Relaxed structures: Nb4AsP3

One point defect at a time was put into Nb4AsP3: P vacancy (site 1 of 6); P vacancy (site 3 of 6); Nb vacancy (site 6 of 8). The perfect cell has 32 atoms. Its lattice was held, and the atoms relaxed.

Nb4AsP3 (Pm), relaxed in r2SCAN+D3(BJ):
{"group": "Pm", "cell": {"a": 6.696, "b": 3.355, "c": 11.958, "beta": 106.21}, "sites": [["As", "1a", 0.5401, 0, 0.5827], ["As", "1a", 0.6657, 0, 0.3311], ["Nb", "1a", 0.2512, 0, 0.0007], ["Nb", "1a", 0.3743, 0, 0.7544], ["Nb", "1a", 0.7489, 0, 0.9997], ["Nb", "1a", 0.8806, 0, 0.7542], ["Nb", "1b", 0.2401, 0.5, 0.4973], ["Nb", "1b", 0.365, 0.5, 0.2458], ["Nb", "1b", 0.7612, 0.5, 0.5028], ["Nb", "1b", 0.8793, 0.5, 0.2449], ["P", "1a", 0.0451, 0, 0.5863], ["P", "1a", 0.1638, 0, 0.3303], ["P", "1b", 0.0393, 0.5, 0.0792], ["P", "1b", 0.1678, 0.5, 0.8354], ["P", "1b", 0.5411, 0.5, 0.0825], ["P", "1b", 0.6671, 0.5, 0.8339]]}

A neutral P vacancy (site 1 of 6) in Nb4AsP3 (Pm), 32-atom cell, relaxed in r2SCAN:
31
Lattice="0 -6.7404 0 6.7268 0 0.0026 -3.359 -3.3702 11.5563" pbc="T T T"
Nb 1.723 -5.045 0.01
Nb 1.723 -1.695 0.01
P 3.36 -6.74 0.941
P -0.004 -3.37 0.882
P 3.361 -3.37 0.948
Nb 1.679 -6.74 2.827
Nb 5.058 -6.74 2.802
Nb 1.625 -3.37 2.835
Nb 5.103 -3.37 2.825
P -0.003 -5.092 3.768
As 3.373 -5.053 3.837
As 3.373 -1.688 3.837
P -0.003 -1.649 3.768
Nb -0.055 -6.74 5.736
Nb -0.057 -3.37 5.739
Nb 3.431 -6.74 5.832
Nb 3.432 -3.37 5.824
As 1.669 -8.427 6.744
As 1.669 -5.054 6.744
P -1.659 -8.427 6.783
P -1.659 -5.053 6.783
Nb -0.019 -8.424 8.733
Nb 3.387 -8.428 8.728
Nb -0.019 -5.057 8.733
Nb 3.387 -5.053 8.728
P -1.672 -6.74 9.675
P 1.675 -6.74 9.658
P -1.693 -3.37 9.69
P 1.695 -3.37 9.673
Nb 1.637 -8.415 11.551
Nb 1.637 -5.066 11.551

A neutral P vacancy (site 1 of 6) in Nb4AsP3 (Pm), 32-atom cell, relaxed in PBEsol:
31
Lattice="0 -6.7071 0 6.6903 0 0.0022 -3.3414 -3.3536 11.3783" pbc="T T T"
Nb 1.706 -5.027 0.017
Nb 1.706 -1.68 0.017
P 3.342 -6.707 0.923
P -0.004 -3.354 0.864
P 3.342 -3.354 0.926
Nb 1.659 -6.707 2.787
Nb 5.045 -6.707 2.759
Nb 1.621 -3.354 2.797
Nb 5.072 -3.354 2.785
P -0.003 -5.065 3.713
P -0.003 -1.642 3.713
As 3.357 -5.027 3.768
As 3.357 -1.68 3.768
Nb -0.058 -3.354 5.647
Nb -0.057 -6.707 5.654
Nb 3.413 -6.707 5.736
Nb 3.414 -3.354 5.734
As 1.66 -8.386 6.634
As 1.66 -5.029 6.634
P -1.652 -8.386 6.676
P -1.652 -5.028 6.676
Nb -0.019 -8.381 8.604
Nb 3.368 -8.386 8.596
Nb -0.019 -5.033 8.604
Nb 3.368 -5.029 8.596
P -1.666 -6.707 9.53
P 1.669 -6.707 9.509
P -1.682 -3.354 9.535
P 1.684 -3.354 9.517
Nb 1.633 -8.377 11.378
Nb 1.633 -5.037 11.378

A neutral P vacancy (site 1 of 6) in Nb4AsP3 (Pm), 32-atom cell, relaxed in r2SCAN+D3(BJ):
31
Lattice="0 -6.7104 0 6.6959 0 0.0026 -3.3434 -3.3552 11.4809" pbc="T T T"
Nb 1.709 -5.027 0.013
Nb 1.709 -1.683 0.013
P 3.345 -6.71 0.932
P -0.004 -3.355 0.877
P 3.346 -3.355 0.939
Nb 1.667 -6.71 2.804
Nb 5.041 -6.71 2.778
Nb 1.619 -3.355 2.818
Nb 5.079 -3.355 2.808
P -0.003 -5.068 3.744
P -0.003 -1.642 3.744
As 3.358 -5.032 3.809
As 3.358 -1.678 3.809
Nb -0.055 -6.71 5.7
Nb -0.056 -3.355 5.702
Nb 3.415 -6.71 5.794
Nb 3.415 -3.355 5.785
P -1.652 -8.39 6.738
As 1.662 -8.389 6.699
P -1.652 -5.031 6.738
As 1.662 -5.031 6.699
Nb -0.018 -8.386 8.678
Nb 3.371 -8.39 8.672
Nb -0.018 -5.035 8.678
Nb 3.371 -5.031 8.672
P -1.665 -6.71 9.615
P 1.668 -6.71 9.597
P -1.685 -3.355 9.626
P 1.688 -3.355 9.608
Nb 1.635 -8.381 11.479
Nb 1.635 -5.04 11.479

A neutral P vacancy (site 3 of 6) in Nb4AsP3 (Pm), 32-atom cell, relaxed in r2SCAN:
31
Lattice="0 -6.7404 0 6.7268 0 0.0026 -3.359 -3.3702 11.5563" pbc="T T T"
P 0.01 -6.74 0.925
P -0.051 -3.37 0.866
P 3.401 -3.37 0.908
P 3.344 -6.74 0.964
Nb 5.087 -6.74 2.836
Nb 1.624 -3.37 2.823
Nb 5.09 -3.37 2.827
Nb 1.628 -6.74 2.855
P -0.008 -5.048 3.819
As 3.362 -5.047 3.834
P -0.008 -1.692 3.819
As 3.362 -1.694 3.834
Nb -0.049 -6.74 5.744
Nb 3.429 -6.74 5.815
Nb -0.049 -3.37 5.752
Nb 3.431 -3.37 5.824
P -1.658 -8.43 6.787
As 1.679 -8.413 6.773
P -1.658 -5.05 6.787
As 1.679 -5.068 6.773
Nb -0.03 -8.459 8.727
Nb 3.414 -8.465 8.721
Nb -0.03 -5.021 8.727
Nb 3.414 -5.016 8.721
P -1.676 -6.74 9.627
P -1.67 -3.37 9.64
P 1.692 -3.37 9.636
Nb 1.672 -8.468 11.554
Nb -1.677 -8.419 11.554
Nb -1.677 -5.062 11.554
Nb 1.672 -5.013 11.554

A neutral P vacancy (site 3 of 6) in Nb4AsP3 (Pm), 32-atom cell, relaxed in PBEsol:
31
Lattice="0 -6.7071 0 6.6903 0 0.0022 -3.3414 -3.3536 11.3783" pbc="T T T"
Nb 1.674 -5.027 0.001
Nb 1.674 -1.68 0.001
P -0.045 -3.354 0.849
P 0.006 -6.707 0.9
P 3.331 -6.707 0.942
P 3.378 -3.354 0.894
Nb 1.619 -6.707 2.815
Nb 5.061 -6.707 2.798
Nb 1.615 -3.354 2.785
Nb 5.064 -3.354 2.787
P -0.009 -5.025 3.76
As 3.345 -5.023 3.771
P -0.009 -1.683 3.76
As 3.345 -1.684 3.771
Nb -0.053 -6.707 5.663
Nb 3.413 -6.707 5.733
Nb -0.052 -3.354 5.67
Nb 3.415 -3.354 5.739
P -1.651 -8.39 6.688
As 1.669 -8.373 6.66
P -1.651 -5.024 6.688
As 1.669 -5.041 6.66
Nb -0.021 -8.413 8.597
Nb 3.384 -8.417 8.59
Nb -0.021 -5.002 8.597
Nb 3.384 -4.997 8.59
P -1.668 -6.707 9.473
P -1.662 -3.354 9.489
P 1.682 -3.354 9.476
Nb 1.663 -8.42 11.368
Nb 1.663 -4.994 11.368

A neutral P vacancy (site 3 of 6) in Nb4AsP3 (Pm), 32-atom cell, relaxed in r2SCAN+D3(BJ):
31
Lattice="0 -6.7104 0 6.6959 0 0.0026 -3.3434 -3.3552 11.4809" pbc="T T T"
P 0.008 -6.71 0.915
P -0.049 -3.355 0.859
P 3.384 -3.355 0.902
P 3.331 -6.71 0.955
Nb 1.621 -6.71 2.837
Nb 5.063 -6.71 2.819
Nb 1.617 -3.355 2.805
Nb 5.066 -3.355 2.809
P -0.008 -5.026 3.794
As 3.347 -5.024 3.809
P -0.008 -1.685 3.794
As 3.347 -1.686 3.809
Nb -0.049 -6.71 5.708
Nb -0.049 -3.355 5.716
Nb 3.414 -6.71 5.778
Nb 3.416 -3.355 5.788
P -1.65 -8.393 6.746
As 1.671 -8.375 6.727
P -1.65 -5.028 6.746
As 1.671 -5.046 6.727
Nb -0.024 -8.416 8.674
Nb 3.393 -8.422 8.667
Nb -0.024 -5.005 8.674
Nb 3.393 -4.999 8.667
P -1.668 -6.71 9.566
P -1.662 -3.355 9.575
P 1.685 -3.355 9.569
Nb -1.669 -8.383 11.48
Nb 1.665 -8.426 11.473
Nb -1.669 -5.038 11.48
Nb 1.665 -4.995 11.473

A neutral Nb vacancy (site 6 of 8) in Nb4AsP3 (Pm), 32-atom cell, relaxed in r2SCAN:
31
Lattice="0 -6.7404 0 6.7268 0 0.0026 -3.359 -3.3702 11.5563" pbc="T T T"
P 3.367 -6.781 0.94
P 0.001 -6.723 0.912
P 0.001 -3.388 0.912
P 3.367 -3.33 0.94
Nb 1.628 -6.748 2.831
Nb 5.093 -6.745 2.828
Nb 1.628 -3.363 2.831
Nb 5.093 -3.366 2.828
P -0.006 -5.055 3.811
As 3.358 -5.055 3.825
P -0.005 -1.685 3.812
As 3.367 -1.685 3.867
Nb -0.061 -6.731 5.732
Nb -0.061 -3.38 5.732
Nb 3.411 -6.694 5.833
Nb 3.411 -3.416 5.833
As 1.637 -8.426 6.729
P -1.627 -8.426 6.763
P -1.694 -5.055 6.822
As 1.638 -5.055 6.859
Nb -0.019 -8.426 8.743
Nb 3.398 -8.426 8.718
Nb 3.403 -5.055 8.732
P -1.657 -6.759 9.635
P 1.702 -6.766 9.631
P -1.657 -3.351 9.635
P 1.702 -3.344 9.631
Nb -1.647 -8.426 11.546
Nb 1.662 -8.426 11.541
Nb -1.715 -5.055 11.524
Nb 1.731 -5.055 11.515

A neutral Nb vacancy (site 6 of 8) in Nb4AsP3 (Pm), 32-atom cell, relaxed in PBEsol:
31
Lattice="0 -6.7071 0 6.6903 0 0.0022 -3.3414 -3.3536 11.3783" pbc="T T T"
P -0.001 -6.688 0.885
P 3.348 -6.746 0.921
P -0.001 -3.373 0.885
P 3.348 -3.314 0.921
Nb 1.62 -6.714 2.787
Nb 5.065 -6.711 2.784
Nb 1.62 -3.346 2.787
Nb 5.065 -3.35 2.784
P -0.006 -5.03 3.751
As 3.34 -5.03 3.763
P -0.006 -1.677 3.751
As 3.349 -1.677 3.807
Nb -0.06 -6.7 5.648
Nb -0.06 -3.361 5.648
Nb 3.395 -6.656 5.754
Nb 3.395 -3.405 5.754
As 1.639 -8.384 6.617
P -1.629 -8.384 6.654
P -1.663 -5.03 6.743
As 1.609 -5.03 6.782
Nb -0.017 -8.384 8.601
Nb 3.38 -8.384 8.588
Nb 3.382 -5.03 8.609
P -1.632 -6.711 9.474
P 1.675 -6.72 9.466
P -1.632 -3.35 9.474
P 1.675 -3.341 9.466
Nb 1.709 -5.03 11.343
Nb -1.638 -8.384 11.369
Nb 1.649 -8.384 11.364
Nb -1.696 -5.03 11.353

A neutral Nb vacancy (site 6 of 8) in Nb4AsP3 (Pm), 32-atom cell, relaxed in r2SCAN+D3(BJ):
31
Lattice="0 -6.7104 0 6.6959 0 0.0026 -3.3434 -3.3552 11.4809" pbc="T T T"
P 3.352 -6.751 0.933
P 0 -6.691 0.902
P 0 -3.375 0.902
P 3.352 -3.315 0.933
Nb 1.622 -6.718 2.813
Nb 5.069 -6.715 2.81
Nb 5.069 -3.351 2.81
Nb 1.622 -3.348 2.813
P -0.006 -5.033 3.787
As 3.343 -5.033 3.801
P -0.005 -1.678 3.787
As 3.351 -1.678 3.844
Nb -0.059 -6.701 5.698
Nb -0.059 -3.365 5.698
Nb 3.396 -6.662 5.799
Nb 3.396 -3.404 5.799
P -1.622 -8.388 6.718
As 1.633 -8.388 6.683
P -1.677 -5.033 6.79
As 1.623 -5.033 6.827
Nb -0.018 -8.388 8.682
Nb 3.383 -8.388 8.662
Nb 3.387 -5.033 8.678
P -1.641 -6.723 9.567
P 1.685 -6.73 9.561
P -1.641 -3.343 9.567
P 1.685 -3.336 9.561
Nb -1.704 -5.033 11.449
Nb 1.721 -5.033 11.439
Nb -1.638 -8.388 11.469
Nb 1.652 -8.388 11.464
